Relaxed structures: Fe

In pure Fe, a fraction x of the Fe atoms was replaced by Co. Every composition used one cell of 4 atoms, and the atoms and the lattice relaxed.

FeCo (Pm-3m), spin-polarized, relaxed in optB88-vdW (SIESTA):
{"group": "Pm-3m", "cell": {"a": 2.845}, "sites": [["Co", "1b", 0.5, 0.5, 0.5], ["Fe", "1a", 0, 0, 0]]}
